Relaxed structures: Mn5Ge3

Biaxial strain was applied to Mn5Ge3 in the (0001) plane. Positive strain is tensile. The atoms and the rest of the lattice relaxed, so that the only stress is the imposed one.

Mn5Ge3 (P63/mcm), spin-polarized, relaxed in PBEsol (GPAW):
{"group": "P6_3/mcm", "cell": {"a": 7.023, "c": 4.883}, "sites": [["Ge", "6g", 0, 0.3938, 0.75], ["Mn", "4d", "1/3", "2/3", 0], ["Mn", "6g", 0, 0.2444, 0.25]]}

Mn5Ge3 (P63/mcm), -2.4% biaxial strain in the (0001) plane, spin-polarized, relaxed in PBEsol (GPAW):
{"group": "P6_3/mcm", "cell": {"a": 6.854, "c": 4.928}, "sites": [["Ge", "6g", 0, 0.3962, 0.75], ["Mn", "4d", "1/3", "2/3", 0], ["Mn", "6g", 0, 0.2411, 0.25]]}

Mn5Ge3 (P63/mcm), -1.2% biaxial strain in the (0001) plane, spin-polarized, relaxed in PBEsol (GPAW):
{"group": "P6_3/mcm", "cell": {"a": 6.939, "c": 4.905}, "sites": [["Ge", "6g", 0, 0.3949, 0.75], ["Mn", "4d", "1/3", "2/3", 0], ["Mn", "6g", 0, 0.2429, 0.25]]}

Mn5Ge3 (P63/mcm), +1.2% biaxial strain in the (0001) plane, spin-polarized, relaxed in PBEsol (GPAW):
{"group": "P6_3/mcm", "cell": {"a": 7.107, "c": 4.865}, "sites": [["Ge", "6g", 0, 0.393, 0.75], ["Mn", "4d", "1/3", "2/3", 0], ["Mn", "6g", 0, 0.2455, 0.25]]}

Mn5Ge3 (P63/mcm), +2.4% biaxial strain in the (0001) plane, spin-polarized, relaxed in PBEsol (GPAW):
{"group": "P6_3/mcm", "cell": {"a": 7.191, "c": 4.849}, "sites": [["Ge", "6g", 0, 0.3923, 0.75], ["Mn", "4d", "1/3", "2/3", 0], ["Mn", "6g", 0, 0.2462, 0.25]]}

Mn5Ge3 (P63/mcm), +2.4% biaxial strain in the (0001) plane, other dimensions held, spin-polarized, relaxed in PBEsol (GPAW):
{"group": "P6_3/mcm", "cell": {"a": 7.191, "c": 4.883}, "sites": [["Ge", "6g", 0, 0.3922, 0.75], ["Mn", "4d", "1/3", "2/3", 0], ["Mn", "6g", 0, 0.247, 0.25]]}
